Relaxed structures: TaNbO5

In TaNbO5, one Ta atom in 4 was replaced by Zr or Mo. All runs used one cell of 28 atoms, in which the atoms and the lattice relaxed.

Zr substituting for Ta in TaNbO5 (Pm), 1 in 4, spin-polarized, relaxed in PBE (VASP):
28
Lattice="0 -7.7971 0 1.9391 -3.8986 6.5855 -7.7769 3.8986 0.1265" pbc="T T T"
O -4.787 -3.899 0.847
O -1.026 0 0.828
O -0.956 -3.899 0.933
O -4.827 0 0.901
O -2.881 -5.846 1.401
Ta -2.919 -3.899 1.395
O -2.881 -1.951 1.401
Ta -2.913 0 1.395
Zr -6.803 -3.899 1.452
Ta -6.805 0 1.456
O -6.59 -1.893 1.622
O -6.59 1.893 1.622
O -3.022 -3.899 3.343
O 0.811 -3.899 3.32
O -2.927 0 3.334
O 0.822 -7.797 3.385
Nb -2.966 -7.797 5.236
Nb 0.914 -7.797 5.198
Nb -2.965 -3.899 5.235
Nb 0.907 -3.899 5.177
O 1.01 -9.754 5.317
O -2.922 -5.847 5.299
O 1.01 -5.84 5.317
O -2.922 -1.95 5.299
O -4.865 -7.797 5.746
O -1.018 -3.899 5.731
O -0.97 -7.797 5.77
O -4.868 -3.899 5.882

Mo substituting for Ta in TaNbO5 (Pm), 1 in 4, spin-polarized, relaxed in PBE (VASP):
28
Lattice="0 -7.7391 0 2.0375 -3.8695 6.5467 -7.7703 3.8695 0.0092" pbc="T T T"
O -1.008 0 0.846
O -4.817 -3.87 0.88
O -0.941 -3.87 0.897
O -4.878 0 0.916
Mo -6.797 -3.87 1.258
Ta -2.907 -3.87 1.338
O -6.796 -2.007 1.322
O -6.796 2.007 1.322
O -2.895 -5.805 1.365
O -2.895 -1.934 1.365
Ta -6.81 0 1.358
Ta -2.917 0 1.373
O 0.982 -7.739 3.251
O -2.897 -3.87 3.288
O 0.951 -3.87 3.252
O -2.915 0 3.305
Nb 1.039 -7.739 5.076
O 1.143 -9.686 5.214
Nb -2.828 -7.739 5.188
O 1.143 -5.793 5.214
Nb -2.87 -3.87 5.155
Nb 0.999 -3.87 5.192
O -2.767 -5.804 5.274
O -2.767 -1.936 5.274
O -4.754 -7.739 5.729
O -0.856 -7.739 5.702
O -4.749 -3.87 5.714
O -0.887 -3.87 5.708
